Relaxed structures from a DFT study of interstitial H in Si2ON2 (Cmc21)

They can include metastable forms and reference structures, such as a clean host or a free molecule. Learned potentials proposed many of the starting structures, and made any amorphous part.

A periodic cell (HN32O16Si32, charge +1), relaxed in DD-RSH-CAM:
81
Lattice="8.8846 -5.5009 0 -8.8846 -5.5009 0 0 -5.5009 -9.712" pbc="T T T"
Si 2.871 -12.948 -9.704
Si -7.306 -10.191 -9.706
Si 1.575 -10.197 -9.7
Si 2.848 -7.44 -9.705
O 0.003 -15.409 -9.509
O -4.459 -12.674 -9.504
O 4.447 -12.683 -9.494
O -0.007 -9.944 -9.456
N -2.001 -11.674 -8.951
N 6.9 -11.66 -8.952
N -2.453 -8.912 -8.953
N -2.459 -14.412 -8.943
N 2.479 -14.444 -8.933
N -6.917 -11.684 -8.935
N 1.994 -11.688 -8.936
N 2.447 -8.932 -8.937
Si -1.542 -11.907 -7.334
Si 1.612 -11.841 -7.28
Si -6.019 -9.1 -7.272
Si 2.856 -9.071 -7.28
Si 6.002 -9.068 -7.289
Si -2.916 -8.998 -7.326
Si -1.579 -6.294 -7.292
Si 1.566 -6.331 -7.275
O 0.019 -12.098 -7.089
O 4.433 -9.328 -7.074
O -0.015 -6.595 -7.072
O -4.426 -9.41 -7.042
H -0.905 -9.818 -6.841
N -1.797 -10.242 -6.572
N -2.481 -13.053 -6.519
N 2.485 -13.1 -6.51
N -6.906 -10.345 -6.505
N 1.973 -10.338 -6.514
N 6.9 -10.311 -6.518
N -2.476 -7.561 -6.526
N 2.442 -7.591 -6.504
Si -2.876 -7.42 -4.853
Si -1.576 -4.679 -4.855
Si -1.552 -10.172 -4.764
Si 1.605 -10.196 -4.843
Si -6.022 -7.451 -4.84
Si 2.857 -7.437 -4.846
Si 6.004 -7.438 -4.848
Si 1.571 -4.697 -4.843
O 0.016 -9.911 -4.657
O 4.437 -7.164 -4.657
O -0.004 -4.424 -4.651
O -4.446 -7.181 -4.643
N -1.994 -11.668 -4.096
N 1.982 -11.688 -4.083
N -6.432 -8.938 -4.08
N -2.474 -8.923 -4.09
N 2.471 -8.935 -4.082
N 6.425 -8.919 -4.09
N -1.986 -6.173 -4.093
N 1.974 -6.186 -4.075
Si -2.89 -9.067 -2.417
Si 2.87 -9.079 -2.417
Si -7.309 -6.327 -2.419
Si -1.577 -6.322 -2.431
Si 1.57 -6.334 -2.414
Si 7.305 -6.317 -2.421
Si -2.868 -3.569 -2.429
Si 2.847 -3.58 -2.417
O -0.007 -12.074 -2.238
O -4.458 -9.341 -2.219
O 4.447 -9.336 -2.217
O -0.009 -6.6 -2.217
N -1.986 -10.321 -1.666
N 1.988 -10.339 -1.654
N -6.442 -7.591 -1.651
N -2.478 -7.572 -1.669
N 6.421 -7.574 -1.669
N -1.975 -4.824 -1.665
N 2.458 -7.591 -1.648
N 1.964 -4.838 -1.65
Si -2.892 -7.434 -0.013
Si -1.577 -4.683 -0.013
Si 7.314 -4.666 -0.004
Si -2.865 -1.911 -0.015

A periodic cell (HN32O16Si32, net moment 1 μB), relaxed in DD-RSH-CAM:
81
Lattice="8.8846 -5.5009 0 -8.8846 -5.5009 0 0 -5.5009 -9.712" pbc="T T T"
Si -2.861 -12.954 -9.71
Si 2.863 -12.955 -9.71
Si -1.577 -10.201 -9.71
Si 1.579 -10.203 -9.711
O 0.001 -15.467 -9.545
O -4.44 -12.704 -9.514
O 4.442 -12.703 -9.515
O 0.001 -9.948 -9.513
N -2.447 -14.443 -8.941
N 2.45 -14.444 -8.942
N -6.893 -11.693 -8.941
N -1.985 -11.692 -8.943
N 1.986 -11.693 -8.941
N 6.895 -11.691 -8.941
N -2.453 -8.94 -8.943
N 2.456 -8.942 -8.944
Si -1.581 -11.827 -7.281
Si 1.582 -11.828 -7.28
Si -6.021 -9.086 -7.283
Si -2.864 -9.084 -7.283
Si 2.866 -9.085 -7.284
Si 6.024 -9.085 -7.282
Si -1.581 -6.336 -7.282
Si 1.583 -6.337 -7.282
H 0.019 -14.452 -7.231
O 0 -12.034 -7.075
O -4.442 -9.325 -7.092
O 4.444 -9.325 -7.092
O 0.001 -6.568 -7.09
N -2.444 -13.099 -6.515
N 2.446 -13.1 -6.515
N -6.876 -10.357 -6.508
N 6.88 -10.356 -6.508
N -2.002 -10.347 -6.51
N 2.004 -10.348 -6.511
N -2.448 -7.6 -6.514
N 2.449 -7.602 -6.512
Si -1.579 -10.2 -4.855
Si 1.581 -10.202 -4.855
Si -6.023 -7.452 -4.856
Si -2.863 -7.451 -4.856
Si 2.865 -7.452 -4.855
Si 6.025 -7.452 -4.856
Si -1.581 -4.704 -4.853
Si 1.583 -4.705 -4.853
O 0.001 -9.949 -4.667
O -4.443 -7.202 -4.665
O 4.445 -7.202 -4.665
O 0.002 -4.458 -4.667
N -1.986 -11.691 -4.088
N 1.988 -11.693 -4.087
N -6.433 -8.94 -4.085
N -2.454 -8.939 -4.085
N 2.457 -8.94 -4.086
N 6.436 -8.939 -4.085
N -1.988 -6.192 -4.083
N 1.99 -6.192 -4.082
Si -2.866 -9.088 -2.428
Si 2.868 -9.089 -2.428
Si -7.305 -6.337 -2.428
Si -1.578 -6.339 -2.425
Si 1.579 -6.34 -2.424
Si 7.306 -6.336 -2.429
Si -2.86 -3.586 -2.426
Si 2.862 -3.587 -2.427
O 0.001 -12.087 -2.233
O -4.444 -9.339 -2.232
O 4.446 -9.339 -2.232
O 0.001 -6.593 -2.229
N -1.995 -10.352 -1.66
N 1.998 -10.353 -1.66
N -6.431 -7.599 -1.658
N -2.455 -7.6 -1.658
N 2.457 -7.601 -1.657
N 6.433 -7.598 -1.658
N -1.983 -4.848 -1.658
N 1.986 -4.849 -1.659
Si -7.302 -4.706 -0.005
Si 7.305 -4.705 -0.004
Si -2.864 -1.951 0
Si 2.866 -1.952 0.001

A periodic cell (HN32O16Si32, charge -1), relaxed in DD-RSH-CAM:
81
Lattice="8.8846 -5.5009 0 -8.8846 -5.5009 0 0 -5.5009 -9.712" pbc="T T T"
Si -1.582 -10.184 -9.695
Si 7.338 -10.215 -9.688
Si 1.588 -10.081 -9.707
Si -2.876 -7.44 -9.691
Si -2.809 -12.99 -9.632
O 0.013 -15.429 -9.527
O 4.434 -12.654 -9.511
O -0.015 -9.897 -9.52
O -4.333 -13.003 -9.189
N 2.442 -14.386 -8.953
N 1.983 -11.618 -8.955
N 2.448 -8.817 -8.989
N -2.332 -14.457 -8.877
N -1.957 -11.678 -8.922
N 6.909 -11.7 -8.918
N -6.944 -11.64 -8.918
N -2.483 -8.935 -8.924
Si 2.871 -9.004 -7.36
Si -1.574 -11.818 -7.258
Si 1.583 -11.764 -7.296
Si -2.896 -9.077 -7.266
Si 6.014 -9.081 -7.263
Si -6.054 -9.047 -7.289
Si 1.554 -6.303 -7.288
Si -1.589 -6.331 -7.249
O 0.007 -12.039 -7.061
O -4.475 -9.322 -7.074
O 4.439 -9.336 -7.07
O -0.019 -6.579 -7.019
N -2.442 -13.09 -6.491
N 2.451 -13.043 -6.531
N 6.865 -10.353 -6.476
N -6.944 -10.297 -6.514
N -2.023 -10.336 -6.493
N 1.983 -10.271 -6.542
N -2.476 -7.593 -6.49
N 2.464 -7.538 -6.52
Si 1.567 -10.149 -4.886
Si -6.047 -7.415 -4.863
Si 2.852 -7.413 -4.864
Si 1.553 -4.666 -4.853
Si -1.596 -10.18 -4.838
Si -2.89 -7.441 -4.83
Si 6.008 -7.435 -4.841
Si -1.605 -4.693 -4.825
O -0.019 -9.907 -4.677
O 4.433 -7.164 -4.65
O -4.465 -7.178 -4.648
O -0.029 -4.431 -4.631
N -2.005 -11.671 -4.07
N 1.962 -11.644 -4.119
N -6.455 -8.904 -4.101
N -2.47 -8.925 -4.055
N 2.431 -8.894 -4.095
N 6.408 -8.925 -4.064
N -2.022 -6.18 -4.053
N 1.97 -6.154 -4.087
Si -2.893 -9.079 -2.394
Si 2.822 -9.042 -2.432
Si -7.321 -6.3 -2.448
Si -1.611 -6.327 -2.393
Si 1.552 -6.287 -2.422
Si 7.292 -6.324 -2.412
Si -2.897 -3.57 -2.407
Si 2.83 -3.537 -2.426
O -0.018 -12.08 -2.249
O -4.471 -9.339 -2.241
O 4.406 -9.288 -2.238
O -0.028 -6.573 -2.224
N 1.891 -10.275 -1.703
N -6.447 -7.56 -1.706
N 2.441 -7.543 -1.662
N 1.948 -4.799 -1.669
N -2.011 -10.344 -1.629
N -2.481 -7.593 -1.61
N 6.421 -7.588 -1.638
N -2.022 -4.833 -1.638
H -5.141 -5.898 -0.678
Si -5.805 -7.133 -0.103
Si 2.847 -7.39 -0.002
Si -7.294 -4.673 -0.007

A periodic cell (HN32O16Si32, charge -1), relaxed in DD-RSH-CAM:
81
Lattice="8.8846 -5.5009 0 -8.8846 -5.5009 0 0 -5.5009 -9.712" pbc="T T T"
Si -2.884 -12.942 -9.692
Si 2.888 -12.941 -9.695
Si -1.581 -10.187 -9.696
Si 1.585 -10.185 -9.695
Si -2.824 -7.418 -9.69
Si 2.829 -7.416 -9.689
O -4.465 -12.669 -9.506
O 4.47 -12.67 -9.507
O 0.002 -9.952 -9.502
N -6.997 -11.679 -8.962
N 7.004 -11.683 -8.955
N -2.456 -14.436 -8.931
N 2.459 -14.432 -8.928
N -2 -11.677 -8.933
N 2.007 -11.676 -8.933
N -2.448 -8.921 -8.936
N 2.451 -8.919 -8.936
H 0.016 -5.256 -7.773
Si -1.583 -11.809 -7.273
Si 1.587 -11.805 -7.273
Si -6.032 -9.092 -7.261
Si 6.033 -9.09 -7.264
Si -2.866 -9.025 -7.27
Si 2.865 -9.016 -7.268
Si -1.366 -6.289 -7.279
Si 1.351 -6.275 -7.29
O 0.002 -12.053 -7.09
O -4.445 -9.324 -7.08
O 4.446 -9.316 -7.078
O -0.004 -7.068 -6.753
N 2.486 -7.512 -6.55
N -2.444 -13.083 -6.507
N 2.45 -13.078 -6.509
N -6.898 -10.34 -6.473
N -1.993 -10.315 -6.512
N 1.995 -10.311 -6.512
N 6.902 -10.34 -6.478
N -2.494 -7.52 -6.548
Si -1.579 -10.166 -4.855
Si 1.582 -10.163 -4.856
Si -6.021 -7.427 -4.852
Si -2.864 -7.411 -4.89
Si 2.864 -7.408 -4.894
Si 6.023 -7.429 -4.851
Si -1.578 -4.686 -4.835
Si 1.582 -4.683 -4.833
O 4.448 -7.176 -4.651
O 0.001 -9.931 -4.644
O -4.446 -7.176 -4.646
O 0.001 -4.442 -4.619
N -1.99 -11.661 -4.089
N 1.994 -11.659 -4.091
N -6.445 -8.906 -4.07
N -2.458 -8.904 -4.093
N 2.459 -8.9 -4.092
N 6.446 -8.911 -4.072
N -2.001 -6.169 -4.065
N 2.005 -6.166 -4.066
Si -2.88 -9.057 -2.436
Si 2.882 -9.055 -2.435
Si -7.298 -6.299 -2.43
Si -1.581 -6.323 -2.414
Si 1.584 -6.319 -2.415
Si 7.301 -6.302 -2.428
Si -2.846 -3.556 -2.416
Si 2.847 -3.553 -2.414
O 0.002 -12.026 -2.241
O -4.459 -9.301 -2.236
O 4.46 -9.301 -2.236
O 0.002 -6.577 -2.22
N -2.045 -10.335 -1.663
N 2.045 -10.333 -1.664
N -6.45 -7.571 -1.648
N -2.464 -7.579 -1.643
N 2.467 -7.575 -1.645
N 6.455 -7.576 -1.647
N -1.984 -4.828 -1.646
N 1.984 -4.825 -1.645
O 0.001 -9.769 -0.059
Si -7.327 -4.664 -0.019
Si 7.331 -4.67 -0.019

A periodic cell (HN32O16Si32, atomic moments summing to 0.5 μB), relaxed in r2SCAN:
81
Lattice="8.8846 -5.5009 0 -8.8846 -5.5009 0 0 -5.5009 -9.712" pbc="T T T"
O -0.001 -15.372 -9.468
O -4.445 -12.624 -9.475
O 4.443 -12.623 -9.475
O -0.001 -9.891 -9.507
N -2.496 -14.453 -8.961
N 2.494 -14.451 -8.96
N -6.937 -11.7 -8.958
N -1.954 -11.702 -8.96
N 1.953 -11.7 -8.96
N 6.936 -11.702 -8.958
N -2.491 -8.953 -8.961
N 2.487 -8.95 -8.96
Si -1.578 -11.848 -7.289
Si 1.578 -11.846 -7.289
Si -6.013 -9.092 -7.289
Si -2.863 -9.095 -7.289
Si 2.861 -9.094 -7.288
Si 6.011 -9.093 -7.289
Si -1.58 -6.337 -7.286
Si 1.579 -6.335 -7.286
H -0.023 -8.959 -7.218
O 0 -12.143 -7.051
O -4.439 -9.401 -7.051
O 4.437 -9.401 -7.052
O 0 -6.601 -7.028
N -2.488 -13.092 -6.529
N 2.488 -13.09 -6.53
N -1.98 -10.355 -6.52
N 1.976 -10.352 -6.519
N -6.921 -10.335 -6.527
N 6.918 -10.337 -6.528
N -2.488 -7.589 -6.53
N 2.486 -7.587 -6.531
Si -1.579 -10.198 -4.856
Si 1.575 -10.197 -4.856
Si -6.018 -7.442 -4.859
Si -2.867 -7.443 -4.859
Si 2.865 -7.442 -4.86
Si 6.016 -7.444 -4.859
Si -1.577 -4.691 -4.861
Si 1.575 -4.689 -4.86
O -0.002 -9.882 -4.62
O -4.442 -7.124 -4.62
O 4.44 -7.124 -4.621
O -0.002 -4.372 -4.623
N -1.951 -11.705 -4.098
N 1.949 -11.703 -4.099
N -2.492 -8.95 -4.102
N 6.389 -8.951 -4.102
N -6.392 -8.949 -4.101
N 2.488 -8.949 -4.101
N -1.95 -6.2 -4.104
N 1.949 -6.198 -4.104
Si -2.865 -9.099 -2.431
Si 2.863 -9.097 -2.431
Si 7.311 -6.35 -2.428
Si -7.312 -6.349 -2.429
Si -1.576 -6.348 -2.434
Si 1.574 -6.346 -2.434
Si -2.874 -3.596 -2.433
Si 2.872 -3.596 -2.432
O 0 -12.175 -2.184
O -4.439 -9.418 -2.189
O 4.437 -9.418 -2.19
O -0.001 -6.664 -2.193
N -1.946 -10.341 -1.675
N 1.943 -10.34 -1.674
N -6.389 -7.59 -1.675
N -2.493 -7.591 -1.675
N 2.491 -7.589 -1.675
N 6.388 -7.591 -1.674
N -1.957 -4.842 -1.68
N 1.954 -4.84 -1.679
Si -2.871 -7.444 -0.005
Si 2.869 -7.442 -0.005
Si -7.313 -4.691 -0.002
Si -1.579 -4.697 -0.011
Si 1.576 -4.695 -0.011
Si 7.311 -4.692 -0.003
Si -2.868 -1.943 -0.003
Si 2.866 -1.942 -0.003
